Computed properties of MgTa11Si8 (P4/m)

This crystal was built from MgTi11Si8 (P4/m; itself made from ScHf5Si4 by substitution) by replacing Ti by Ta.

How was it computed?
PBE: plane-wave DFT (GPAW), gave the structure
PET-OMat-S: machine-learned potential, relaxed for itself

Computing times, on virtual CPUs of a shared server
Method | k-points | One run
PBE (GPAW) | 4×4×4 | 4.1 min on 8 CPUs
r2SCAN (VASP) | 4×4×4 | not given
PET-OMat-S | n/a | under 1 s on 1 CPU
One run is the wall time to compute the 20-atom cell from scratch, at fixed geometry with those k-points, plus any analysis of its bands, orbitals and charges, which differs between methods.

The density of states is a broadened average over interpolated bands, and can be 20% or more from the value at the Fermi level itself.

What does the calculation predict?
Formation energy (eV/atom): PBE gives −0.520, PET-OMat-S gives −0.514
Volume per atom (Å³): PBE gives 15.90, PET-OMat-S gives 15.90
Bulk modulus (GPa): PET-OMat-S gives 190
Density of states within 0.4 eV of E_F (states/eV per atom): PBE gives 0.37

It has no band gap in PBE, and the states at the Fermi level are mainly Ta d.

What is known of its stability?
At 0 K, PET-OMat-S finds no imaginary vibration at the zone centre.

Where are the atoms?
The crystal is tetragonal (P4/m). Its primitive cell in extended XYZ format, in Å:
20
Lattice="-6.7299 0 0 0 -6.7299 0 0 0 7.0196" pbc="T T T"
Mg -3.365 -3.365 0
Si -0.865 -4.216 0
Si -5.865 -2.514 0
Si -4.216 -5.865 0
Si -2.514 -0.865 0
Si -0.867 -4.217 3.51
Si -5.863 -2.513 3.51
Si -4.217 -5.863 3.51
Si -2.513 -0.867 3.51
Ta -4.527 -1.128 1.758
Ta -2.202 -5.602 1.758
Ta -1.128 -2.202 1.758
Ta -5.602 -4.527 1.758
Ta 0 0 0
Ta -3.365 -3.365 3.51
Ta -4.527 -1.128 5.262
Ta -2.202 -5.602 5.262
Ta -1.128 -2.202 5.262
Ta -5.602 -4.527 5.262
Ta 0 0 3.51